Relaxed structures: MgCd2ZnSe4

A uniaxial stress strained MgCd2ZnSe4 along [100]. Positive strain is tensile. Indices refer to the conventional cell of the ordered crystal (Amm2). On the tetragonal axes of the simpler crystal in which Mg and Zn aren't told apart, [100] is of the type <100>. The atoms and the rest of the lattice relaxed, so that the only stress is the imposed one.

MgCd2ZnSe4 (Amm2), -1.2% uniaxial strain along [100], relaxed in PBEsol (VASP):
{"group": "Amm2", "cell": {"a": 4.144, "b": 8.409, "c": 11.958}, "sites": [["Cd", "4d", 0, 0.2491, 0.2493], ["Mg", "2b", 0.5, 0, 0.4989], ["Se", "2a", 0, 0, 0.1142], ["Se", "2a", 0, 0, 0.6207], ["Se", "4e", 0.5, 0.2423, 0.8841], ["Zn", "2b", 0.5, 0, 0.9995]]}

MgCd2ZnSe4 (Amm2), -2.4% uniaxial strain along [100], relaxed in PBEsol (VASP):
{"group": "Amm2", "cell": {"a": 4.094, "b": 8.41, "c": 12.054}, "sites": [["Cd", "4d", 0, 0.2492, 0.2486], ["Mg", "2b", 0.5, 0, 0.4982], ["Se", "2a", 0, 0, 0.1148], ["Se", "2a", 0, 0, 0.6213], ["Se", "4e", 0.5, 0.2423, 0.8846], ["Zn", "2b", 0.5, 0, 0.9991]]}

MgCd2ZnSe4 (Amm2), -3.6% uniaxial strain along [100], relaxed in PBEsol (VASP):
{"group": "Amm2", "cell": {"a": 4.044, "b": 8.411, "c": 12.146}, "sites": [["Cd", "4d", 0, 0.2492, 0.248], ["Mg", "2b", 0.5, 0, 0.4976], ["Se", "2a", 0, 0, 0.1154], ["Se", "2a", 0, 0, 0.622], ["Se", "4e", 0.5, 0.2422, 0.8852], ["Zn", "2b", 0.5, 0, 0.9987]]}

MgCd2ZnSe4 (Amm2), -3.6% uniaxial strain along [100], other dimensions held, relaxed in PBEsol (VASP):
{"group": "Amm2", "cell": {"a": 4.044, "b": 8.41, "c": 11.86}, "sites": [["Cd", "4d", 0, 0.2496, 0.2478], ["Mg", "2b", 0.5, 0, 0.4965], ["Se", "2a", 0, 0, 0.1159], ["Se", "2a", 0, 0, 0.6211], ["Se", "4e", 0.5, 0.2416, 0.8857], ["Zn", "2b", 0.5, 0, 0.9994]]}
